Relaxed structures: BaSi2

Biaxial strain was applied to BaSi2 in the (100) plane. Positive strain is tensile. The atoms and the rest of the lattice relaxed, so that the only stress is the imposed one.

BaSi2 (Pnma), +1.2% biaxial strain in the (100) plane, relaxed in r2SCAN (VASP):
{"group": "Pnma", "cell": {"a": 8.944, "b": 6.83, "c": 11.733}, "sites": [["Ba", "4c", 0.013, 0.25, 0.8063], ["Ba", "4c", 0.1592, 0.75, 0.5953], ["Si", "4c", 0.0828, 0.75, 0.9114], ["Si", "4c", 0.1987, 0.25, 0.5324], ["Si", "8d", 0.1964, 0.0748, 0.3563]]}

BaSi2 (Pnma), +1.2% biaxial strain in the (100) plane, relaxed in PBEsol (GPAW):
{"group": "Pnma", "cell": {"a": 8.808, "b": 6.722, "c": 11.522}, "sites": [["Ba", "4c", 0.0152, 0.25, 0.8088], ["Ba", "4c", 0.1613, 0.75, 0.5947], ["Si", "4c", 0.0815, 0.75, 0.9084], ["Si", "4c", 0.1951, 0.25, 0.5349], ["Si", "8d", 0.1917, 0.0709, 0.3542]]}

BaSi2 (Pnma), +2.4% biaxial strain in the (100) plane, relaxed in r2SCAN (VASP):
{"group": "Pnma", "cell": {"a": 8.863, "b": 6.911, "c": 11.872}, "sites": [["Ba", "4c", 0.0121, 0.25, 0.805], ["Ba", "4c", 0.1601, 0.75, 0.5951], ["Si", "4c", 0.0793, 0.75, 0.9125], ["Si", "4c", 0.1995, 0.25, 0.5312], ["Si", "8d", 0.1985, 0.0765, 0.3569]]}

BaSi2 (Pnma), +2.4% biaxial strain in the (100) plane, relaxed in PBEsol (GPAW):
{"group": "Pnma", "cell": {"a": 8.736, "b": 6.802, "c": 11.659}, "sites": [["Ba", "4c", 0.0143, 0.25, 0.8073], ["Ba", "4c", 0.1621, 0.75, 0.5947], ["Si", "4c", 0.0783, 0.75, 0.9096], ["Si", "4c", 0.1959, 0.25, 0.5338], ["Si", "8d", 0.1935, 0.0727, 0.3549]]}

BaSi2 (Pnma), +3.6% biaxial strain in the (100) plane, relaxed in r2SCAN (VASP):
{"group": "Pnma", "cell": {"a": 8.793, "b": 6.992, "c": 12.011}, "sites": [["Ba", "4c", 0.0112, 0.25, 0.8039], ["Ba", "4c", 0.1604, 0.75, 0.595], ["Si", "4c", 0.0761, 0.75, 0.9136], ["Si", "4c", 0.2003, 0.25, 0.5301], ["Si", "8d", 0.2005, 0.0782, 0.3574]]}

BaSi2 (Pnma), +3.6% biaxial strain in the (100) plane, relaxed in PBEsol (GPAW):
{"group": "Pnma", "cell": {"a": 8.677, "b": 6.882, "c": 11.795}, "sites": [["Ba", "4c", 0.0134, 0.25, 0.806], ["Ba", "4c", 0.1623, 0.75, 0.5948], ["Si", "4c", 0.0753, 0.75, 0.9108], ["Si", "4c", 0.1967, 0.25, 0.5326], ["Si", "8d", 0.1955, 0.0743, 0.3555]]}

BaSi2 (Pnma), +3.6% biaxial strain in the (100) plane, other dimensions held, relaxed in r2SCAN (VASP):
{"group": "Pnma", "cell": {"a": 9.042, "b": 6.992, "c": 12.011}, "sites": [["Ba", "4c", 0.0106, 0.25, 0.806], ["Ba", "4c", 0.1555, 0.75, 0.5952], ["Si", "4c", 0.0817, 0.75, 0.9128], ["Si", "4c", 0.2009, 0.25, 0.53], ["Si", "8d", 0.2, 0.0778, 0.357]]}

BaSi2 (Pnma), +3.6% biaxial strain in the (100) plane, other dimensions held, relaxed in PBEsol (GPAW):
{"group": "Pnma", "cell": {"a": 8.892, "b": 6.882, "c": 11.795}, "sites": [["Ba", "4c", 0.0128, 0.25, 0.8073], ["Ba", "4c", 0.1579, 0.75, 0.5948], ["Si", "4c", 0.0798, 0.75, 0.9105], ["Si", "4c", 0.1976, 0.25, 0.5326], ["Si", "8d", 0.1957, 0.0741, 0.3551]]}
